Relaxed structures: CaMgLa2

Films of CaMgLa2 with (110) faces were cut to different thicknesses. Each has the bulk's composition, and bare surfaces. Indices refer to the conventional cell of the ordered crystal (P4/mmm). The in-plane lattice was held at the bulk's, and all atoms relaxed.

CaMgLa2 (P4/mmm), relaxed in r2SCAN:
{"group": "P4/mmm", "cell": {"a": 4.054, "c": 8.724}, "sites": [["Ca", "1a", 0, 0, 0], ["La", "2h", 0.5, 0.5, 0.2874], ["Mg", "1b", 0, 0, 0.5]]}

CaMgLa2 (P4/mmm), relaxed in r2SCAN+D3(BJ)-ATM:
{"group": "P4/mmm", "cell": {"a": 4.042, "c": 8.567}, "sites": [["Ca", "1a", 0, 0, 0], ["La", "2h", 0.5, 0.5, 0.2853], ["Mg", "1b", 0, 0, 0.5]]}

The (110) surface of CaMgLa2 (P4/mmm), 5.7 Å film, relaxed in r2SCAN:
8
Lattice="8.7158 0 0 0 5.7353 0 0 0 15.8252" pbc="T T F"
Mg 4.358 2.868 5.913
Ca 0 2.868 6.268
La 2.643 0 7.026
La 6.073 0 7.026
La 2.643 2.868 8.799
La 6.073 2.868 8.799
Ca 0 0 9.557
Mg 4.358 0 9.912

The (110) surface of CaMgLa2 (P4/mmm), 5.7 Å film, relaxed in PBEsol:
8
Lattice="8.4173 0 0 0 5.6492 0 0 0 15.8252" pbc="T T F"
Mg 4.209 2.825 6.003
Ca 0 2.825 6.054
La 2.399 0 7.077
La 6.018 0 7.077
La 2.399 2.825 8.748
La 6.018 2.825 8.748
Ca 0 0 9.772
Mg 4.209 0 9.822

The (110) surface of CaMgLa2 (P4/mmm), 5.7 Å film, relaxed in r2SCAN+D3(BJ)-ATM:
8
Lattice="8.5734 0 0 0 5.715 0 0 0 15.8252" pbc="T T F"
Mg 4.287 2.858 5.903
Ca 0 2.858 6.201
La 2.582 0 7.038
La 5.992 0 7.038
La 2.582 2.858 8.787
La 5.992 2.858 8.787
Ca 0 0 9.624
Mg 4.287 0 9.922

The (110) surface of CaMgLa2 (P4/mmm), 8.5 Å film, relaxed in r2SCAN:
12
Lattice="8.7158 0 0 0 5.7353 0 0 0 18.6505" pbc="T T F"
Mg 4.358 2.868 6.364
La 2.755 0 6.513
La 5.961 0 6.513
Ca 0 2.868 6.527
Ca 0 0 9.325
Mg 4.358 0 9.325
La 2.539 2.868 9.325
La 6.177 2.868 9.325
La 2.755 0 12.137
La 5.961 0 12.137
Ca 0 2.868 12.123
Mg 4.358 2.868 12.286

The (110) surface of CaMgLa2 (P4/mmm), 8.5 Å film, relaxed in PBEsol:
12
Lattice="8.4173 0 0 0 5.6492 0 0 0 18.6505" pbc="T T F"
Mg 4.209 2.825 6.425
Ca 0 2.825 6.508
La 2.582 0 6.597
La 5.836 0 6.597
Ca 0 0 9.325
Mg 4.209 0 9.325
La 2.405 2.825 9.325
La 6.013 2.825 9.325
La 2.582 0 12.053
La 5.836 0 12.053
Ca 0 2.825 12.142
Mg 4.209 2.825 12.225

The (110) surface of CaMgLa2 (P4/mmm), 8.5 Å film, relaxed in r2SCAN+D3(BJ)-ATM:
12
Lattice="8.5734 0 0 0 5.715 0 0 0 18.6505" pbc="T T F"
Mg 4.287 2.858 6.375
La 2.688 0 6.519
La 5.885 0 6.519
Ca 0 2.858 6.504
Ca 0 0 9.325
Mg 4.287 0 9.325
La 2.476 2.858 9.325
La 6.097 2.858 9.325
La 2.688 0 12.131
La 5.885 0 12.131
Ca 0 2.858 12.146
Mg 4.287 2.858 12.275

The (110) surface of CaMgLa2 (P4/mmm), 11.3 Å film, relaxed in r2SCAN:
16
Lattice="8.7158 0 0 0 5.7353 0 0 0 21.4757" pbc="T T F"
Mg 4.358 2.868 6.264
Ca 0 2.868 6.375
La 2.818 0 6.544
La 5.897 0 6.544
Ca 0 0 9.213
La 2.5 2.868 9.249
La 6.216 2.868 9.249
Mg 4.358 0 9.474
Mg 4.358 2.868 12.001
La 2.5 0 12.227
La 6.216 0 12.227
Ca 0 2.868 12.263
La 2.818 2.868 14.932
La 5.897 2.868 14.932
Ca 0 0 15.101
Mg 4.358 0 15.211

The (110) surface of CaMgLa2 (P4/mmm), 11.3 Å film, relaxed in PBEsol:
16
Lattice="8.4173 0 0 0 5.6492 0 0 0 21.4757" pbc="T T F"
Mg 4.209 2.825 6.275
Ca 0 2.825 6.371
La 2.675 0 6.665
La 5.743 0 6.665
La 2.371 2.825 9.229
La 6.046 2.825 9.229
Ca 0 0 9.262
Mg 4.209 0 9.549
Mg 4.209 2.825 11.927
La 2.371 0 12.247
La 6.046 0 12.247
Ca 0 2.825 12.213
La 2.675 2.825 14.81
La 5.743 2.825 14.81
Ca 0 0 15.105
Mg 4.209 0 15.201

The (110) surface of CaMgLa2 (P4/mmm), 11.3 Å film, relaxed in r2SCAN+D3(BJ)-ATM:
16
Lattice="8.5734 0 0 0 5.715 0 0 0 21.4757" pbc="T T F"
Mg 4.287 2.858 6.274
Ca 0 2.858 6.354
La 2.753 0 6.559
La 5.821 0 6.559
Ca 0 0 9.22
La 2.436 2.858 9.252
La 6.137 2.858 9.252
Mg 4.287 0 9.484
Mg 4.287 2.858 11.992
La 2.436 0 12.224
La 6.137 0 12.224
Ca 0 2.858 12.255
La 2.753 2.858 14.917
La 5.821 2.858 14.917
Ca 0 0 15.122
Mg 4.287 0 15.201

The (110) surface of CaMgLa2 (P4/mmm), 14.1 Å film, relaxed in r2SCAN:
20
Lattice="8.7158 0 0 0 5.7353 0 0 0 24.301" pbc="T T F"
Mg 4.358 2.868 6.292
Ca 0 2.868 6.377
La 2.815 0 6.511
La 5.901 0 6.511
Ca 0 0 9.121
La 2.514 2.868 9.273
La 6.201 2.868 9.273
Mg 4.358 0 9.418
La 2.452 0 12.15
La 6.264 0 12.15
Ca 0 2.868 12.15
Mg 4.358 2.868 12.15
Mg 4.358 0 14.883
La 2.514 2.868 15.028
La 6.201 2.868 15.028
Ca 0 0 15.18
La 2.815 0 17.79
La 5.901 0 17.79
Ca 0 2.868 17.924
Mg 4.358 2.868 18.009

The (110) surface of CaMgLa2 (P4/mmm), 14.1 Å film, relaxed in PBEsol:
20
Lattice="8.4173 0 0 0 5.6492 0 0 0 24.301" pbc="T T F"
Ca 0 2.825 6.424
Mg 4.209 2.825 6.36
La 2.669 0 6.645
La 5.748 0 6.645
Ca 0 0 9.192
La 2.387 2.825 9.299
La 6.03 2.825 9.299
Mg 4.209 0 9.494
La 2.317 0 12.15
La 6.101 0 12.15
Ca 0 2.825 12.15
Mg 4.209 2.825 12.15
Mg 4.209 0 14.807
La 2.387 2.825 15.002
La 6.03 2.825 15.002
Ca 0 0 15.109
La 2.669 0 17.656
La 5.748 0 17.656
Ca 0 2.825 17.877
Mg 4.209 2.825 17.941

The (110) surface of CaMgLa2 (P4/mmm), 14.1 Å film, relaxed in r2SCAN+D3(BJ)-ATM:
20
Lattice="8.5734 0 0 0 5.715 0 0 0 24.301" pbc="T T F"
Mg 4.287 2.858 6.313
Ca 0 2.858 6.369
La 2.749 0 6.523
La 5.824 0 6.523
Ca 0 0 9.134
La 2.453 2.858 9.283
La 6.121 2.858 9.283
Mg 4.287 0 9.423
La 2.396 0 12.15
La 6.177 0 12.15
Ca 0 2.858 12.15
Mg 4.287 2.858 12.15
Mg 4.287 0 14.877
La 2.453 2.858 15.018
La 6.121 2.858 15.018
Ca 0 0 15.167
La 2.749 0 17.778
La 5.824 0 17.778
Ca 0 2.858 17.932
Mg 4.287 2.858 17.988
